Relaxed structures: Mg3Cd2Zn3O8

One point defect at a time was put into Mg3Cd2Zn3O8: O vacancy (site 5 of 8); Mg vacancy (site 3 of 3); Cd vacancy (site 2 of 2). The perfect cell has 32 atoms. Its lattice was held, and the atoms relaxed.

Mg3Cd2Zn3O8 (Pm), relaxed in r2SCAN:
{"group": "Pm", "cell": {"a": 5.719, "b": 3.321, "c": 10.82, "beta": 90.01}, "sites": [["Cd", "1a", 0.0006, 0, 0.7563], ["Cd", "1b", 0.4995, 0.5, 0.7552], ["Mg", "1a", 0.0048, 0, 0.2491], ["Mg", "1a", 0.6618, 0, 0.0147], ["Mg", "1a", 0.6655, 0, 0.4864], ["O", "1a", 0.6662, 0, 0.6667], ["O", "1a", 0.6696, 0, 0.1961], ["O", "1a", 0.997, 0, 0.9613], ["O", "1a", 0.999, 0, 0.4304], ["O", "1b", 0.1647, 0.5, 0.6662], ["O", "1b", 0.1673, 0.5, 0.1954], ["O", "1b", 0.5012, 0.5, 0.9596], ["O", "1b", 0.5013, 0.5, 0.4327], ["Zn", "1b", 0.166, 0.5, 0.4854], ["Zn", "1b", 0.1683, 0.5, 0.0134], ["Zn", "1b", 0.5006, 0.5, 0.2512]]}

Mg3Cd2Zn3O8 (Pm), relaxed in PBEsol:
{"group": "Pm", "cell": {"a": 5.712, "b": 3.322, "c": 10.807, "beta": 90.01}, "sites": [["Cd", "1a", 0.0008, 0, 0.7567], ["Cd", "1b", 0.4991, 0.5, 0.7555], ["Mg", "1a", 0.0065, 0, 0.2488], ["Mg", "1a", 0.6608, 0, 0.0141], ["Mg", "1a", 0.6649, 0, 0.4867], ["O", "1a", 0.6659, 0, 0.6678], ["O", "1a", 0.6696, 0, 0.1964], ["O", "1a", 0.9975, 0, 0.961], ["O", "1a", 0.9998, 0, 0.431], ["O", "1b", 0.1641, 0.5, 0.6666], ["O", "1b", 0.1689, 0.5, 0.1947], ["O", "1b", 0.5001, 0.5, 0.9589], ["O", "1b", 0.5003, 0.5, 0.4327], ["Zn", "1b", 0.1656, 0.5, 0.4856], ["Zn", "1b", 0.168, 0.5, 0.0126], ["Zn", "1b", 0.5014, 0.5, 0.251]]}

Mg3Cd2Zn3O8 (Pm), relaxed in r2SCAN+D3(BJ)-ATM:
{"group": "Pm", "cell": {"a": 5.702, "b": 3.311, "c": 10.796, "beta": 90.01}, "sites": [["Cd", "1a", 0.0006, 0, 0.7566], ["Cd", "1b", 0.4996, 0.5, 0.7554], ["Mg", "1a", 0.0048, 0, 0.2491], ["Mg", "1a", 0.6618, 0, 0.0148], ["Mg", "1a", 0.6655, 0, 0.4863], ["O", "1a", 0.6663, 0, 0.6665], ["O", "1a", 0.6696, 0, 0.1961], ["O", "1a", 0.9968, 0, 0.9614], ["O", "1a", 0.9989, 0, 0.4303], ["O", "1b", 0.1647, 0.5, 0.6661], ["O", "1b", 0.1672, 0.5, 0.1954], ["O", "1b", 0.5013, 0.5, 0.9597], ["O", "1b", 0.5014, 0.5, 0.4327], ["Zn", "1b", 0.1659, 0.5, 0.4852], ["Zn", "1b", 0.1682, 0.5, 0.0134], ["Zn", "1b", 0.5007, 0.5, 0.2511]]}

A neutral O vacancy (site 5 of 8) in Mg3Cd2Zn3O8 (Pm), 32-atom cell, relaxed in r2SCAN:
31
Lattice="-5.7191 -3.3206 -0.0006 5.7191 -3.3206 0.0006 0.0011 3.3206 10.8197" pbc="T T T"
Zn -1.098 -4.981 0.026
Mg 1.881 -3.401 0.136
Mg -3.838 -3.24 0.136
Zn -0.961 -1.66 0.123
O -0.992 -4.981 2.026
O -3.834 -3.33 2.077
O 1.885 -3.311 2.077
O -0.961 -1.66 2.096
Mg -0.04 -3.325 2.677
Zn -2.86 -1.66 2.702
Zn 2.845 -1.66 2.733
Mg -0.04 0.004 2.677
O -2.858 -1.66 4.649
O 0.024 -3.322 4.65
O 2.842 -1.66 4.699
O 0.024 0.002 4.65
Zn 4.779 -1.66 5.249
Mg 1.932 -3.349 5.316
Zn -0.955 -1.66 5.278
Mg 1.932 0.029 5.316
O -0.988 -1.66 7.229
O -0.927 1.66 7.194
O -3.728 -0.113 7.281
O 1.992 0.113 7.282
Cd 0.028 -3.316 8.139
Cd 2.86 -1.66 8.11
Cd 0.028 -0.005 8.139
Cd -2.769 -1.66 8.549
O 0.003 -3.313 10.387
O 2.855 -1.66 10.358
O 0.003 -0.008 10.387

A neutral O vacancy (site 5 of 8) in Mg3Cd2Zn3O8 (Pm), 32-atom cell, relaxed in PBEsol:
31
Lattice="-5.7118 -3.3224 -0.0005 5.7118 -3.3224 0.0005 0.001 3.3224 10.8066" pbc="T T T"
Zn -1.092 -4.984 0.018
Mg 1.888 -3.394 0.126
Mg -3.823 -3.251 0.125
Zn -0.96 -1.661 0.116
O -1.001 -4.984 2.013
O -3.83 -3.332 2.076
O 1.882 -3.313 2.076
O -0.97 -1.661 2.087
Mg -0.05 -3.327 2.67
Zn -2.863 -1.661 2.697
Zn 2.835 -1.661 2.726
Mg -0.05 0.005 2.67
O -2.851 -1.661 4.644
O 0.019 -3.324 4.65
O 2.843 -1.661 4.691
O 0.019 0.001 4.65
Zn 4.774 -1.661 5.246
Mg 1.932 -3.35 5.314
Zn -0.952 -1.661 5.272
Mg 1.932 0.028 5.314
O -0.98 -1.661 7.225
O -0.925 1.661 7.191
O -3.718 -0.117 7.288
O 1.994 0.117 7.288
Cd 0.028 -3.319 8.135
Cd 2.855 -1.661 8.104
Cd 0.028 -0.003 8.135
Cd -2.756 -1.661 8.542
O 2.857 -1.661 10.336
O -0.002 -3.315 10.371
O -0.002 -0.007 10.371

A neutral O vacancy (site 5 of 8) in Mg3Cd2Zn3O8 (Pm), 32-atom cell, relaxed in r2SCAN+D3(BJ)-ATM:
31
Lattice="-5.702 -3.3112 -0.0006 5.702 -3.3112 0.0006 0.0011 3.3112 10.796" pbc="T T T"
Zn -1.102 -4.967 0.026
Mg 1.879 -3.387 0.134
Mg -3.823 -3.235 0.133
Zn -0.957 -1.656 0.122
O -0.989 -4.967 2.021
O -3.822 -3.321 2.07
O 1.88 -3.301 2.071
O -0.957 -1.656 2.091
Mg -0.039 -3.316 2.67
Zn -2.853 -1.656 2.694
Zn 2.835 -1.656 2.729
Mg -0.039 0.005 2.67
O 0.025 -3.312 4.639
O -2.851 -1.656 4.637
O 0.025 0.001 4.639
O 2.832 -1.656 4.691
Zn 4.765 -1.656 5.236
Mg 1.926 -3.341 5.306
Zn -0.952 -1.656 5.265
Mg 1.926 0.029 5.306
O -0.989 -1.656 7.213
O -0.924 1.656 7.176
O -3.715 -0.116 7.266
O 1.987 0.116 7.267
Cd 0.027 -3.306 8.124
Cd 2.851 -1.656 8.093
Cd 0.027 -0.006 8.124
Cd -2.762 -1.656 8.54
O 2.847 -1.656 10.334
O 0.003 -3.302 10.366
O 0.003 -0.009 10.366

A neutral Mg vacancy (site 3 of 3) in Mg3Cd2Zn3O8 (Pm), 32-atom cell, spin-polarized, relaxed in r2SCAN:
31
Lattice="-5.7191 -3.3206 -0.0006 5.7191 -3.3206 0.0006 0.0011 3.3206 10.8197" pbc="T T T"
Zn -0.963 -4.958 0.131
Mg 1.926 -3.321 0.128
Zn -0.963 -1.684 0.131
Mg -3.775 -3.321 0.163
O -0.957 -4.967 2.1
O -3.825 -3.321 2.139
O 1.874 -3.321 2.087
O -0.957 -1.674 2.1
Mg -0.026 -3.321 2.687
Zn -2.871 -1.658 2.685
Zn 2.849 -1.662 2.686
Mg -0.044 0 2.661
O 2.998 -1.913 4.607
O -2.721 -1.408 4.606
O -0.27 0 4.628
O -0.006 -3.321 4.664
Zn -0.942 -1.702 5.317
Zn 4.777 -1.619 5.317
Mg 1.839 -3.321 5.364
O -0.927 -1.682 7.244
O 1.949 0 7.177
O -0.927 1.682 7.244
O -3.827 0 7.285
Cd 0.065 0 8.114
Cd -2.863 -1.694 8.162
Cd 2.856 -1.626 8.163
Cd -0.01 -3.321 8.273
O -2.864 -1.655 10.389
O 2.855 -1.666 10.389
O 0.016 0 10.36
O 0.021 -3.321 10.461

A neutral Mg vacancy (site 3 of 3) in Mg3Cd2Zn3O8 (Pm), 32-atom cell, spin-polarized, relaxed in PBEsol:
31
Lattice="-5.7118 -3.3224 -0.0005 5.7118 -3.3224 0.0005 0.001 3.3224 10.8066" pbc="T T T"
Zn -0.955 -4.969 0.14
Mg 1.933 -3.322 0.119
Zn -0.955 -1.676 0.14
Mg -3.762 -3.322 0.152
O -0.956 -4.978 2.098
O -3.81 -3.322 2.122
O 1.874 -3.322 2.084
O -0.956 -1.667 2.098
Mg -0.033 -3.322 2.683
Zn -2.873 -1.663 2.703
Zn 2.839 -1.659 2.704
Mg -0.028 0 2.691
O 2.974 -1.885 4.606
O -2.737 -1.438 4.605
O -0.026 -3.322 4.669
O -0.199 0 4.653
Mg 1.844 -3.322 5.331
Zn -0.954 -1.673 5.26
Zn 4.757 -1.65 5.26
O -0.929 -1.68 7.213
O 4.783 -1.642 7.213
O -3.822 0 7.277
O 1.929 0 7.282
Cd 0.017 0 8.124
Cd -0.021 -3.322 8.239
Cd -2.845 -1.674 8.159
Cd 2.867 -1.649 8.16
O 0.009 0 10.348
O 0.021 -3.322 10.414
O -2.846 -1.655 10.362
O 2.866 -1.667 10.362

A neutral Mg vacancy (site 3 of 3) in Mg3Cd2Zn3O8 (Pm), 32-atom cell, spin-polarized, relaxed in r2SCAN+D3(BJ)-ATM:
31
Lattice="-5.702 -3.3112 -0.0006 5.702 -3.3112 0.0006 0.0011 3.3112 10.796" pbc="T T T"
Zn -0.961 -4.943 0.132
Mg 1.921 -3.311 0.13
Zn -0.961 -1.68 0.132
Mg -3.762 -3.311 0.162
O -0.955 -4.953 2.096
O -3.813 -3.311 2.132
O 1.868 -3.311 2.084
O -0.955 -1.67 2.096
Mg -0.027 -3.311 2.684
Zn -2.864 -1.655 2.686
Zn 2.838 -1.656 2.687
Mg -0.042 0 2.658
O 2.984 -1.901 4.604
O -2.718 -1.41 4.603
O -0.257 0 4.622
O -0.006 -3.311 4.655
Zn -0.939 -1.695 5.304
Zn 4.763 -1.616 5.305
Mg 1.832 -3.311 5.356
O 1.943 0 7.121
O -0.924 -1.677 7.23
O -0.924 1.677 7.23
O -3.816 0 7.274
Cd -2.859 -1.699 8.14
Cd 2.843 -1.612 8.14
Cd 0.075 0 8.093
Cd -0.011 -3.311 8.263
O 0.018 0 10.333
O 0.021 -3.311 10.443
O -2.856 -1.652 10.361
O 2.846 -1.66 10.361

A neutral Cd vacancy (site 2 of 2) in Mg3Cd2Zn3O8 (Pm), 32-atom cell, spin-polarized, relaxed in r2SCAN:
31
Lattice="-5.7191 -3.3206 -0.0006 5.7191 -3.3206 0.0006 0.0011 3.3206 10.8197" pbc="T T T"
Zn -1.023 -4.981 0.119
Mg -3.776 -3.341 0.158
Mg 1.943 -3.3 0.159
Zn -0.955 -1.66 0.166
O -0.938 -4.981 2.117
O -3.839 -3.304 2.144
O 1.88 -3.337 2.145
O -0.963 -1.66 2.134
Zn 2.866 -1.66 2.644
Mg -0.033 -3.328 2.681
Zn -2.874 -1.66 2.702
Mg -0.033 0.007 2.681
O 2.869 -1.66 4.634
O -0.009 -3.313 4.65
O -2.882 -1.66 4.698
O -0.009 -0.007 4.65
Mg 1.908 -3.295 5.209
Zn -0.973 -1.66 5.211
Zn 4.764 -1.66 5.23
Mg 1.908 -0.025 5.209
O 1.864 -3.15 7.179
O -0.89 -1.66 7.171
O 1.864 -0.17 7.179
O -0.89 1.66 7.2
Cd 0.012 -3.338 8.239
Cd 0.012 0.018 8.239
Cd 2.96 -1.66 8.25
O 0.017 -3.32 10.412
O 2.86 -1.66 10.412
O 0.017 -0.001 10.412
O -2.878 -1.66 10.518

A neutral Cd vacancy (site 2 of 2) in Mg3Cd2Zn3O8 (Pm), 32-atom cell, spin-polarized, relaxed in PBEsol:
31
Lattice="-5.7118 -3.3224 -0.0005 5.7118 -3.3224 0.0005 0.001 3.3224 10.8066" pbc="T T T"
Zn -0.975 -4.984 0.12
Mg -3.767 -3.324 0.136
Mg 1.945 -3.321 0.136
Zn -0.949 -1.661 0.121
O -0.933 -4.984 2.119
O -3.827 -3.303 2.134
O 1.885 -3.342 2.135
O -0.957 -1.661 2.098
Zn 2.855 -1.661 2.643
Mg -0.031 -3.319 2.686
Zn -2.856 -1.661 2.695
Mg -0.031 -0.003 2.686
O 2.861 -1.661 4.644
O -0.007 -3.316 4.667
O -2.848 -1.661 4.669
O -0.007 -0.007 4.667
Mg 1.923 -3.32 5.25
Zn 4.757 -1.661 5.223
Mg 1.923 -0.003 5.25
Zn -0.967 -1.661 5.277
O 1.882 -3.282 7.22
O -0.947 -1.661 7.204
O 1.882 -0.04 7.22
O -0.941 1.661 7.194
Cd -0.014 -3.315 8.169
Cd 2.857 -1.661 8.165
Cd -0.014 -0.008 8.169
O 2.869 -1.661 10.348
O 0.02 -3.32 10.366
O 0.02 -0.002 10.366
O -2.84 -1.661 10.593

A neutral Cd vacancy (site 2 of 2) in Mg3Cd2Zn3O8 (Pm), 32-atom cell, spin-polarized, relaxed in r2SCAN+D3(BJ)-ATM:
31
Lattice="-5.702 -3.3112 -0.0006 5.702 -3.3112 0.0006 0.0011 3.3112 10.796" pbc="T T T"
Zn -1.017 -4.967 0.119
Mg -3.765 -3.331 0.157
Mg 1.937 -3.291 0.157
Zn -0.951 -1.656 0.164
O -0.934 -4.967 2.114
O -3.829 -3.296 2.138
O 1.873 -3.327 2.139
O -0.96 -1.656 2.129
Zn 2.856 -1.656 2.638
Mg -0.034 -3.317 2.677
Zn -2.866 -1.656 2.694
Mg -0.034 0.006 2.677
O -0.009 -3.301 4.642
O 2.86 -1.656 4.624
O -0.009 -0.01 4.642
O -2.876 -1.656 4.684
Mg 1.902 -3.287 5.199
Zn -0.975 -1.656 5.205
Zn 4.75 -1.656 5.218
Mg 1.902 -0.025 5.199
O 1.867 -3.148 7.164
O -0.913 -1.656 7.162
O 1.867 -0.163 7.164
O -0.881 1.656 7.182
Cd 0.016 -3.323 8.219
Cd 2.954 -1.656 8.232
Cd 0.016 0.012 8.219
O 0.017 -3.31 10.388
O 2.851 -1.656 10.39
O 0.017 -0.001 10.388
O -2.869 -1.656 10.493
